Relaxed structures: YRhZn

Films of YRhZn with (10-10) faces were cut to different thicknesses. Each has the bulk's composition, and bare surfaces. Indices refer to the conventional cell of the ordered crystal (P-62m). The in-plane lattice was held at the bulk's, and all atoms relaxed.

YRhZn (P-62m), relaxed in PBEsol:
{"group": "P-62m", "cell": {"a": 7.039, "c": 3.833}, "sites": [["Rh", "1a", 0, 0, 0], ["Rh", "2d", "1/3", "2/3", 0.5], ["Y", "3f", 0, 0.5931, 0], ["Zn", "3g", 0, 0.2477, 0.5]]}

YRhZn (P-62m), relaxed in r2SCAN+rVV10:
{"group": "P-62m", "cell": {"a": 7.068, "c": 3.852}, "sites": [["Rh", "1a", 0, 0, 0], ["Rh", "2d", "1/3", "2/3", 0.5], ["Y", "3f", 0, 0.5929, 0], ["Zn", "3g", 0, 0.2463, 0.5]]}

The (10-10) surface of YRhZn (P-62m), 6.1 Å film, relaxed in r2SCAN:
9
Lattice="7.1004 0 0 0 3.8639 0 0 0 17.9634" pbc="T T F"
Y 5.136 0 6.628
Rh 7.05 1.932 6.974
Zn 2.604 1.932 7.546
Y 0.565 0 8.982
Rh 3.556 0 8.982
Zn 5.351 1.932 8.982
Zn 2.604 1.932 10.417
Rh 7.05 1.932 10.99
Y 5.136 0 11.336

The (10-10) surface of YRhZn (P-62m), 6.1 Å film, relaxed in PBEsol:
9
Lattice="7.0387 0 0 0 3.8331 0 0 0 17.9634" pbc="T T F"
Y 5.097 0 6.643
Rh 6.988 1.917 6.99
Zn 2.571 1.917 7.535
Y 0.573 0 8.982
Rh 3.526 0 8.982
Zn 5.301 1.917 8.982
Zn 2.571 1.917 10.429
Rh 6.988 1.917 10.973
Y 5.097 0 11.32

The (10-10) surface of YRhZn (P-62m), 6.1 Å film, relaxed in r2SCAN+rVV10:
9
Lattice="7.0694 0 0 0 3.8507 0 0 0 17.9634" pbc="T T F"
Y 5.11 0 6.625
Rh 7.024 1.925 6.979
Zn 2.593 1.925 7.545
Y 0.562 0 8.982
Rh 3.54 0 8.982
Zn 5.326 1.925 8.982
Zn 2.593 1.925 10.418
Rh 7.024 1.925 10.984
Y 5.11 0 11.338

The (10-10) surface of YRhZn (P-62m), 12.2 Å film, relaxed in r2SCAN:
18
Lattice="7.1004 0 0 0 3.8639 0 0 0 24.0595" pbc="T T F"
Y 5.171 0 6.598
Rh 7.043 1.932 6.992
Zn 2.578 1.932 7.516
Rh 3.546 0 8.849
Y 0.615 0 8.961
Zn 5.317 1.932 8.989
Zn 2.684 1.932 10.452
Rh 0.009 1.932 11.048
Y 4.989 0 11.441
Y 1.439 0 12.619
Rh 3.559 1.932 13.012
Zn 6.234 1.932 13.607
Y 4.165 0 15.098
Zn 1.767 1.932 15.07
Rh 7.096 0 15.211
Zn 6.128 1.932 16.544
Rh 3.492 1.932 17.068
Y 1.621 0 17.461

The (10-10) surface of YRhZn (P-62m), 12.2 Å film, relaxed in PBEsol:
18
Lattice="7.0387 0 0 0 3.8331 0 0 0 24.0595" pbc="T T F"
Y 5.123 0 6.644
Rh 6.98 1.917 7.038
Zn 2.546 1.917 7.525
Rh 3.517 0 8.879
Y 0.616 0 8.99
Zn 5.273 1.917 9.024
Zn 2.664 1.917 10.469
Rh 0.009 1.917 11.054
Y 4.948 0 11.453
Y 1.429 0 12.606
Rh 3.529 1.917 13.006
Zn 6.183 1.917 13.59
Zn 1.753 1.917 15.035
Y 4.135 0 15.07
Rh 7.036 0 15.181
Zn 6.065 1.917 16.535
Rh 3.46 1.917 17.021
Y 1.603 0 17.415

The (10-10) surface of YRhZn (P-62m), 12.2 Å film, relaxed in r2SCAN+rVV10:
18
Lattice="7.0694 0 0 0 3.8507 0 0 0 24.0595" pbc="T T F"
Y 5.144 0 6.608
Rh 7.017 1.925 7.008
Zn 2.569 1.925 7.527
Rh 3.531 0 8.866
Y 0.611 0 8.973
Zn 5.293 1.925 9.001
Zn 2.671 1.925 10.458
Rh 0.009 1.925 11.051
Y 4.968 0 11.445
Y 1.433 0 12.615
Rh 3.544 1.925 13.009
Zn 6.206 1.925 13.602
Y 4.145 0 15.087
Zn 1.758 1.925 15.059
Rh 7.066 0 15.193
Zn 6.104 1.925 16.533
Rh 3.482 1.925 17.051
Y 1.61 0 17.452

The (10-10) surface of YRhZn (P-62m), 18.3 Å film, relaxed in r2SCAN:
27
Lattice="7.1004 0 0 0 3.8639 0 0 0 30.1556" pbc="T T F"
Y 5.171 0 6.581
Rh 7.043 1.932 6.976
Zn 2.579 1.932 7.502
Rh 3.546 0 8.839
Y 0.606 0 8.948
Zn 5.313 1.932 8.969
Zn 2.685 1.932 10.425
Rh 0.012 1.932 11.026
Y 4.983 0 11.418
Y 1.457 0 12.576
Rh 3.555 1.932 13.029
Zn 6.221 1.932 13.569
Rh 0.002 0 15.078
Y 4.214 0 15.078
Zn 1.746 1.932 15.078
Zn 6.221 1.932 16.586
Rh 3.555 1.932 17.126
Y 1.457 0 17.579
Y 4.983 0 18.738
Rh 0.012 1.932 19.129
Zn 2.685 1.932 19.731
Y 0.606 0 21.207
Zn 5.313 1.932 21.187
Rh 3.546 0 21.317
Zn 2.579 1.932 22.653
Rh 7.043 1.932 23.179
Y 5.171 0 23.575

The (10-10) surface of YRhZn (P-62m), 18.3 Å film, relaxed in PBEsol:
27
Lattice="7.0387 0 0 0 3.8331 0 0 0 30.1556" pbc="T T F"
Y 5.12 0 6.653
Rh 6.977 1.917 7.049
Zn 2.544 1.917 7.538
Rh 3.515 0 8.894
Y 0.606 0 9.003
Zn 5.267 1.917 9.029
Zn 2.663 1.917 10.472
Rh 0.012 1.917 11.057
Y 4.943 0 11.455
Y 1.446 0 12.599
Rh 3.526 1.917 13.044
Zn 6.166 1.917 13.576
Rh 0.006 0 15.078
Y 4.18 0 15.078
Zn 1.746 1.917 15.078
Zn 6.166 1.917 16.579
Rh 3.526 1.917 17.111
Y 1.446 0 17.557
Y 4.943 0 18.701
Rh 0.012 1.917 19.099
Zn 2.663 1.917 19.684
Zn 5.267 1.917 21.126
Y 0.606 0 21.152
Rh 3.515 0 21.261
Zn 2.544 1.917 22.618
Rh 6.977 1.917 23.107
Y 5.12 0 23.503

The (10-10) surface of YRhZn (P-62m), 18.3 Å film, relaxed in r2SCAN+rVV10:
27
Lattice="7.0694 0 0 0 3.8507 0 0 0 30.1556" pbc="T T F"
Y 5.145 0 6.603
Rh 7.018 1.925 7.006
Zn 2.57 1.925 7.526
Rh 3.532 0 8.869
Y 0.603 0 8.973
Zn 5.29 1.925 8.993
Zn 2.673 1.925 10.444
Rh 0.012 1.925 11.043
Y 4.962 0 11.435
Y 1.451 0 12.586
Rh 3.538 1.925 13.037
Zn 6.192 1.925 13.576
Rh 0.002 0 15.078
Y 4.192 0 15.078
Zn 1.738 1.925 15.078
Zn 6.192 1.925 16.579
Rh 3.538 1.925 17.119
Y 1.451 0 17.569
Y 4.962 0 18.721
Rh 0.012 1.925 19.113
Zn 2.673 1.925 19.712
Y 0.603 0 21.183
Zn 5.29 1.925 21.162
Rh 3.532 0 21.287
Zn 2.57 1.925 22.63
Rh 7.018 1.925 23.149
Y 5.145 0 23.552
